Relaxed structures: LaTiO3

In LaTiO3, one Ti atom in 8 was replaced by Ag or Bi. All runs used one cell of 40 atoms, in which the atoms and the lattice relaxed.

Ag substituting for Ti in LaTiO3 (Pnma), 1 in 8, relaxed in r2SCAN:
{"group": "P-1", "cell": {"a": 7.962, "b": 7.979, "c": 9.723, "alpha": 113.86, "beta": 113.83, "gamma": 90.62}, "sites": [["Ag", "1b", 0, 0, 0.5], ["La", "2i", 0.1437, 0.6069, 0.2467], ["La", "2i", 0.1463, 0.1161, 0.2517], ["La", "2i", 0.3469, 0.3991, 0.7521], ["La", "2i", 0.3539, 0.9064, 0.7468], ["O", "2i", 0.0211, 0.2435, 0.0445], ["O", "2i", 0.0268, 0.6975, 0.445], ["O", "2i", 0.1034, 0.0786, 0.7794], ["O", "2i", 0.1637, 0.6692, 0.7534], ["O", "2i", 0.2029, 0.4833, 0.9652], ["O", "2i", 0.2406, 0.4341, 0.4767], ["O", "2i", 0.3086, 0.0841, 0.5627], ["O", "2i", 0.3095, 0.0254, 0.0508], ["O", "2i", 0.3163, 0.8562, 0.2477], ["O", "2i", 0.399, 0.4151, 0.2511], ["O", "2i", 0.4635, 0.7618, 0.5303], ["O", "2i", 0.4832, 0.2632, 0.9633], ["Ti", "1f", 0.5, 0, 0.5], ["Ti", "1g", 0, 0.5, 0.5], ["Ti", "1h", 0.5, 0.5, 0.5], ["Ti", "2i", 0.2475, 0.7544, 0.0002], ["Ti", "2i", 0.2546, 0.2536, 0.007]]}

Ag substituting for Ti in LaTiO3 (Pnma), 1 in 8, relaxed in PBEsol:
{"group": "P-1", "cell": {"a": 7.908, "b": 7.926, "c": 9.651, "alpha": 113.81, "beta": 113.75, "gamma": 90.91}, "sites": [["Ag", "1b", 0, 0, 0.5], ["La", "2i", 0.1452, 0.6047, 0.2462], ["La", "2i", 0.1487, 0.116, 0.251], ["La", "2i", 0.3454, 0.401, 0.7522], ["La", "2i", 0.3524, 0.9077, 0.7464], ["O", "2i", 0.0206, 0.2419, 0.0434], ["O", "2i", 0.0292, 0.6987, 0.4451], ["O", "2i", 0.1023, 0.0745, 0.7778], ["O", "2i", 0.1632, 0.6679, 0.7527], ["O", "2i", 0.2015, 0.4826, 0.9648], ["O", "2i", 0.2399, 0.4337, 0.4771], ["O", "2i", 0.3093, 0.0851, 0.565], ["O", "2i", 0.3111, 0.0253, 0.0505], ["O", "2i", 0.3161, 0.8572, 0.2485], ["O", "2i", 0.3985, 0.4143, 0.2514], ["O", "2i", 0.4636, 0.7622, 0.5301], ["O", "2i", 0.4831, 0.2647, 0.9629], ["Ti", "1f", 0.5, 0, 0.5], ["Ti", "1g", 0, 0.5, 0.5], ["Ti", "1h", 0.5, 0.5, 0.5], ["Ti", "2i", 0.2478, 0.7544, 0.0004], ["Ti", "2i", 0.2547, 0.2537, 0.0063]]}

Bi substituting for Ti in LaTiO3 (Pnma), 1 in 8, relaxed in r2SCAN:
{"group": "P-1", "cell": {"a": 7.999, "b": 8.045, "c": 9.76, "alpha": 114.13, "beta": 113.39, "gamma": 90.83}, "sites": [["Bi", "1b", 0, 0, 0.5], ["La", "2i", 0.1519, 0.5969, 0.2419], ["La", "2i", 0.1587, 0.1205, 0.2457], ["La", "2i", 0.3544, 0.4153, 0.7601], ["La", "2i", 0.3678, 0.9024, 0.7593], ["O", "2i", 0.019, 0.2395, 0.0411], ["O", "2i", 0.0213, 0.6986, 0.4373], ["O", "2i", 0.0966, 0.0618, 0.771], ["O", "2i", 0.1659, 0.6649, 0.7505], ["O", "2i", 0.2013, 0.4804, 0.9659], ["O", "2i", 0.2368, 0.4368, 0.4749], ["O", "2i", 0.3068, 0.0861, 0.5688], ["O", "2i", 0.3115, 0.0218, 0.0446], ["O", "2i", 0.3177, 0.858, 0.251], ["O", "2i", 0.3982, 0.4044, 0.2493], ["O", "2i", 0.4668, 0.7633, 0.53], ["O", "2i", 0.4838, 0.2653, 0.9635], ["Ti", "1f", 0.5, 0, 0.5], ["Ti", "1g", 0, 0.5, 0.5], ["Ti", "1h", 0.5, 0.5, 0.5], ["Ti", "2i", 0.2467, 0.7502, 0.9996], ["Ti", "2i", 0.2522, 0.2521, 0.0017]]}

Bi substituting for Ti in LaTiO3 (Pnma), 1 in 8, relaxed in PBEsol:
{"group": "P-1", "cell": {"a": 7.948, "b": 7.996, "c": 9.678, "alpha": 114.01, "beta": 113.31, "gamma": 91.14}, "sites": [["Bi", "1b", 0, 0, 0.5], ["La", "2i", 0.1524, 0.5954, 0.2413], ["La", "2i", 0.1612, 0.1218, 0.246], ["La", "2i", 0.3537, 0.4172, 0.7605], ["La", "2i", 0.3671, 0.9044, 0.7592], ["O", "2i", 0.0183, 0.6968, 0.433], ["O", "2i", 0.0189, 0.2397, 0.0407], ["O", "2i", 0.0961, 0.0575, 0.7714], ["O", "2i", 0.1656, 0.6654, 0.7503], ["O", "2i", 0.2018, 0.4806, 0.9663], ["O", "2i", 0.2364, 0.4379, 0.4755], ["O", "2i", 0.3094, 0.0882, 0.573], ["O", "2i", 0.3123, 0.0218, 0.0448], ["O", "2i", 0.3164, 0.8594, 0.2518], ["O", "2i", 0.3972, 0.403, 0.2496], ["O", "2i", 0.4667, 0.7636, 0.5292], ["O", "2i", 0.484, 0.2655, 0.9634], ["Ti", "1f", 0.5, 0, 0.5], ["Ti", "1g", 0, 0.5, 0.5], ["Ti", "1h", 0.5, 0.5, 0.5], ["Ti", "2i", 0.2464, 0.7505, 0.9996], ["Ti", "2i", 0.2523, 0.2519, 0.0013]]}
